Relaxed structures: Ba3In4Ge2

One point defect at a time was put into Ba3In4Ge2: In vacancy (next to 1 Ge and 2 In); In interstitial. The perfect cell has 27 atoms. Its lattice was held, and the atoms relaxed.

A neutral In vacancy (next to 1 Ge and 2 In) in Ba3In4Ge2 (C2/m), 27-atom cell, relaxed in PBEsol:
26
Lattice="6.1562 7.1359 -0.375 -6.1562 7.1359 0.375 -1.9124 0 9.4612" pbc="T T T"
In 2.977 7.136 0.638
In -3.271 4.906 1.027
In -3.271 9.366 1.027
Ge 0.873 2.374 2.646
Ge 0.891 7.136 2.584
Ge 0.873 11.898 2.646
In -0.541 4.73 3.228
Ba 3.15 4.74 3.168
In -0.541 9.542 3.228
Ba 3.15 9.532 3.168
In -6.741 7.136 3.537
Ba -2.964 7.136 3.597
In 4.52 7.136 5.602
Ba 0.957 7.136 5.944
In -1.379 4.73 6.104
In -1.379 9.542 6.104
Ba -5.123 4.955 6.487
Ba -5.123 9.317 6.487
Ge -2.758 2.393 6.919
Ge -2.581 7.136 6.939
Ge -2.758 11.879 6.919
In 1.379 4.707 8.456
In 1.379 9.564 8.456
Ba -1.917 4.859 9.41
Ba -1.917 9.412 9.41
Ba -7.933 7.136 9.726

A neutral In interstitial in Ba3In4Ge2 (C2/m), 27-atom cell, relaxed in PBEsol:
28
Lattice="6.1562 7.1359 -0.375 -6.1562 7.1359 0.375 -1.9124 0 9.4612" pbc="T T T"
Ba 0.068 0.559 0.04
Ba -0.163 4.779 0.025
Ba 0.068 8.999 0.04
In 2.92 7.003 0.575
In -1.098 11.915 0.838
In -3.4 4.779 0.954
In -3.236 9.691 0.95
Ge 0.961 2.48 2.644
Ge 0.961 7.078 2.644
Ge 0.99 11.915 2.703
Ba 3.285 9.499 3.08
In -0.474 4.779 3.315
Ba 3.265 4.779 3.411
In -0.388 9.512 3.373
Ba -2.872 7.195 3.455
In -6.544 7.182 3.748
Ba 1.031 7.194 5.933
In 4.722 7.174 5.897
In -1.532 4.779 6.086
Ba -5.125 9.5 6.309
In -1.434 9.52 6.272
Ba -5.191 4.779 6.356
Ge -2.85 2.429 6.821
Ge -2.85 7.129 6.821
Ge -2.71 11.915 7.294
In 0.827 4.779 8.111
In 1.293 9.523 8.449
In -4.863 7.171 8.824
